Relaxed structures: Nb5Si3

In Nb5Si3, one Si atom in 12 (9-fold site) was replaced by Ga, Ge or As. All runs used one cell of 32 atoms, in which the atoms and the lattice relaxed.

Nb5Si3 (Fmmm), relaxed in HSE06:
{"group": "Fmmm", "cell": {"a": 9.272, "b": 9.274, "c": 11.838}, "sites": [["Nb", "8e", 0.25, 0.25, 0], ["Nb", "16m", 0, 0.1664, 0.1488], ["Nb", "16n", 0.1663, 0, 0.3511], ["Si", "8f", 0.25, 0.25, 0.25], ["Si", "8g", 0.129, 0, 0], ["Si", "8h", 0, 0.1289, 0.5]]}

Ga substituting for Si (9-fold site) in Nb5Si3 (Fmmm), 1 in 12, relaxed in r2SCAN:
{"group": "Amm2", "cell": {"a": 9.326, "b": 11.902, "c": 9.325}, "sites": [["Ga", "2b", 0.5, 0, 0.6193], ["Nb", "4c", 0.2477, 0, 0.4988], ["Nb", "4c", 0.25, 0, 0.0003], ["Nb", "4d", 0, 0.1486, 0.5835], ["Nb", "4d", 0, 0.1489, 0.9166], ["Nb", "4e", 0.5, 0.1486, 0.0833], ["Nb", "4e", 0.5, 0.1512, 0.4132], ["Nb", "8f", 0.1664, 0.1487, 0.2499], ["Nb", "8f", 0.3316, 0.1502, 0.7522], ["Si", "2a", 0, 0, 0.121], ["Si", "2a", 0, 0, 0.3779], ["Si", "2b", 0.5, 0, 0.8781], ["Si", "4c", 0.1291, 0, 0.75], ["Si", "4c", 0.3714, 0, 0.2505], ["Si", "8f", 0.2501, 0.2492, 0.5008]]}

Ga substituting for Si (9-fold site) in Nb5Si3 (Fmmm), 1 in 12, relaxed in PBEsol:
{"group": "Amm2", "cell": {"a": 9.272, "b": 11.827, "c": 9.272}, "sites": [["Ga", "2b", 0.5, 0, 0.6187], ["Nb", "4c", 0.2478, 0, 0.4989], ["Nb", "4c", 0.25, 0, 0.0003], ["Nb", "4d", 0, 0.149, 0.5839], ["Nb", "4d", 0, 0.1494, 0.9161], ["Nb", "4e", 0.5, 0.149, 0.0837], ["Nb", "4e", 0.5, 0.1515, 0.4129], ["Nb", "8f", 0.166, 0.1491, 0.2499], ["Nb", "8f", 0.3321, 0.1506, 0.7522], ["Si", "2a", 0, 0, 0.1202], ["Si", "2a", 0, 0, 0.3786], ["Si", "2b", 0.5, 0, 0.8788], ["Si", "4c", 0.1298, 0, 0.75], ["Si", "4c", 0.3708, 0, 0.2505], ["Si", "8f", 0.2501, 0.2491, 0.5007]]}

Ga substituting for Si (9-fold site) in Nb5Si3 (Fmmm), 1 in 12, relaxed in HSE06:
{"group": "Amm2", "cell": {"a": 9.287, "b": 11.858, "c": 9.285}, "sites": [["Ga", "2b", 0.5, 0, 0.619], ["Nb", "4c", 0.2476, 0, 0.4987], ["Nb", "4c", 0.25, 0, 0.0003], ["Nb", "4d", 0, 0.1488, 0.5835], ["Nb", "4d", 0, 0.1491, 0.9165], ["Nb", "4e", 0.5, 0.1488, 0.0834], ["Nb", "4e", 0.5, 0.1514, 0.413], ["Nb", "8f", 0.1664, 0.1488, 0.25], ["Nb", "8f", 0.3315, 0.1504, 0.7523], ["Si", "2a", 0, 0, 0.1206], ["Si", "2a", 0, 0, 0.3781], ["Si", "2b", 0.5, 0, 0.8784], ["Si", "4c", 0.1295, 0, 0.7499], ["Si", "4c", 0.3711, 0, 0.2505], ["Si", "8f", 0.2501, 0.2491, 0.5008]]}

Ge substituting for Si (9-fold site) in Nb5Si3 (Fmmm), 1 in 12, relaxed in r2SCAN:
{"group": "Amm2", "cell": {"a": 9.325, "b": 11.894, "c": 9.328}, "sites": [["Ge", "2b", 0.5, 0, 0.619], ["Nb", "4c", 0.2483, 0, 0.499], ["Nb", "4c", 0.2498, 0, 0], ["Nb", "4d", 0, 0.1485, 0.5834], ["Nb", "4d", 0, 0.1488, 0.9164], ["Nb", "4e", 0.5, 0.1488, 0.0837], ["Nb", "4e", 0.5, 0.1508, 0.4131], ["Nb", "8f", 0.1663, 0.1486, 0.2501], ["Nb", "8f", 0.3324, 0.1497, 0.752], ["Si", "2a", 0, 0, 0.121], ["Si", "2a", 0, 0, 0.378], ["Si", "2b", 0.5, 0, 0.8807], ["Si", "4c", 0.1287, 0, 0.7499], ["Si", "4c", 0.3712, 0, 0.2498], ["Si", "8f", 0.2497, 0.2496, 0.5005]]}

Ge substituting for Si (9-fold site) in Nb5Si3 (Fmmm), 1 in 12, relaxed in PBEsol:
{"group": "Amm2", "cell": {"a": 9.271, "b": 11.821, "c": 9.274}, "sites": [["Ge", "2b", 0.5, 0, 0.6184], ["Nb", "4c", 0.2484, 0, 0.499], ["Nb", "4c", 0.2498, 0, 0], ["Nb", "4d", 0, 0.149, 0.5839], ["Nb", "4d", 0, 0.1492, 0.9159], ["Nb", "4e", 0.5, 0.1493, 0.0841], ["Nb", "4e", 0.5, 0.1512, 0.4129], ["Nb", "8f", 0.1659, 0.1491, 0.2501], ["Nb", "8f", 0.3329, 0.1501, 0.7519], ["Si", "2a", 0, 0, 0.1203], ["Si", "2a", 0, 0, 0.3787], ["Si", "2b", 0.5, 0, 0.8814], ["Si", "4c", 0.1294, 0, 0.7499], ["Si", "4c", 0.3705, 0, 0.2499], ["Si", "8f", 0.2497, 0.2496, 0.5005]]}

Ge substituting for Si (9-fold site) in Nb5Si3 (Fmmm), 1 in 12, relaxed in HSE06:
{"group": "Amm2", "cell": {"a": 9.285, "b": 11.848, "c": 9.287}, "sites": [["Ge", "2b", 0.5, 0, 0.6189], ["Nb", "4c", 0.2483, 0, 0.4989], ["Nb", "4c", 0.2498, 0, 0], ["Nb", "4d", 0, 0.1486, 0.5835], ["Nb", "4d", 0, 0.1489, 0.9163], ["Nb", "4e", 0.5, 0.149, 0.0838], ["Nb", "4e", 0.5, 0.1509, 0.4132], ["Nb", "8f", 0.1662, 0.1488, 0.2501], ["Nb", "8f", 0.3325, 0.1498, 0.752], ["Si", "2a", 0, 0, 0.1206], ["Si", "2a", 0, 0, 0.3783], ["Si", "2b", 0.5, 0, 0.8811], ["Si", "4c", 0.129, 0, 0.7499], ["Si", "4c", 0.3709, 0, 0.2498], ["Si", "8f", 0.2498, 0.2496, 0.5005]]}

As substituting for Si (9-fold site) in Nb5Si3 (Fmmm), 1 in 12, relaxed in r2SCAN:
{"group": "Amm2", "cell": {"a": 9.322, "b": 11.875, "c": 9.338}, "sites": [["As", "2b", 0.5, 0, 0.6182], ["Nb", "4c", 0.2488, 0, 0.4989], ["Nb", "4c", 0.2496, 0, 0.9996], ["Nb", "4d", 0, 0.1483, 0.5834], ["Nb", "4d", 0, 0.1487, 0.9161], ["Nb", "4e", 0.5, 0.1491, 0.0844], ["Nb", "4e", 0.5, 0.1506, 0.4125], ["Nb", "8f", 0.1664, 0.1488, 0.2502], ["Nb", "8f", 0.3333, 0.1492, 0.7522], ["Si", "2a", 0, 0, 0.1211], ["Si", "2a", 0, 0, 0.378], ["Si", "2b", 0.5, 0, 0.8841], ["Si", "4c", 0.1285, 0, 0.7497], ["Si", "4c", 0.3708, 0, 0.2492], ["Si", "8f", 0.2495, 0.2499, 0.5003]]}

As substituting for Si (9-fold site) in Nb5Si3 (Fmmm), 1 in 12, relaxed in PBEsol:
{"group": "Amm2", "cell": {"a": 9.267, "b": 11.804, "c": 9.282}, "sites": [["As", "2b", 0.5, 0, 0.6177], ["Nb", "4c", 0.249, 0, 0.499], ["Nb", "4c", 0.2495, 0, 0.9996], ["Nb", "4d", 0, 0.1488, 0.5839], ["Nb", "4d", 0, 0.1491, 0.9157], ["Nb", "4e", 0.5, 0.1497, 0.0849], ["Nb", "4e", 0.5, 0.1509, 0.4125], ["Nb", "8f", 0.166, 0.1493, 0.2502], ["Nb", "8f", 0.3339, 0.1495, 0.7519], ["Si", "2a", 0, 0, 0.1205], ["Si", "2a", 0, 0, 0.3788], ["Si", "2b", 0.5, 0, 0.8848], ["Si", "4c", 0.1292, 0, 0.7497], ["Si", "4c", 0.3701, 0, 0.2492], ["Si", "8f", 0.2495, 0.25, 0.5002]]}

As substituting for Si (9-fold site) in Nb5Si3 (Fmmm), 1 in 12, relaxed in HSE06:
{"group": "Amm2", "cell": {"a": 9.283, "b": 11.824, "c": 9.297}, "sites": [["As", "2b", 0.5, 0, 0.6182], ["Nb", "4c", 0.249, 0, 0.499], ["Nb", "4c", 0.2496, 0, 0.9996], ["Nb", "4d", 0, 0.1485, 0.5835], ["Nb", "4d", 0, 0.1488, 0.916], ["Nb", "4e", 0.5, 0.1492, 0.0846], ["Nb", "4e", 0.5, 0.1503, 0.4129], ["Nb", "8f", 0.1664, 0.1489, 0.2502], ["Nb", "8f", 0.3335, 0.1492, 0.7519], ["Si", "2a", 0, 0, 0.1208], ["Si", "2a", 0, 0, 0.3784], ["Si", "2b", 0.5, 0, 0.8845], ["Si", "4c", 0.1287, 0, 0.7497], ["Si", "4c", 0.3706, 0, 0.2492], ["Si", "8f", 0.2496, 0.25, 0.0002]]}
